Relaxed structures: NaTaO3

In NaTaO3, every Ta atom was replaced by Nb or Sb. Each began in the structure of NaTaO3, and the atoms and the lattice relaxed within its symmetry.

NaNbO3 (Pnma), unstable to distortion according to a learned potential, relaxed in PBEsol (VASP):
{"group": "Pnma", "cell": {"a": 5.522, "b": 7.773, "c": 5.46}, "sites": [["Na", "4c", 0.0238, 0.75, 0.0042], ["Nb", "4b", 0, 0, 0.5], ["O", "4c", 0.0129, 0.25, 0.4332], ["O", "8d", 0.2141, 0.0342, 0.7868]]}

NaSbO3 (Pnma), relaxed in PBEsol (VASP):
{"group": "Pnma", "cell": {"a": 5.487, "b": 7.719, "c": 5.42}, "sites": [["Na", "4c", 0.0403, 0.75, 0.0086], ["O", "4c", 0.0258, 0.25, 0.4092], ["O", "8d", 0.2038, 0.0468, 0.7987], ["Sb", "4b", 0, 0, 0.5]]}
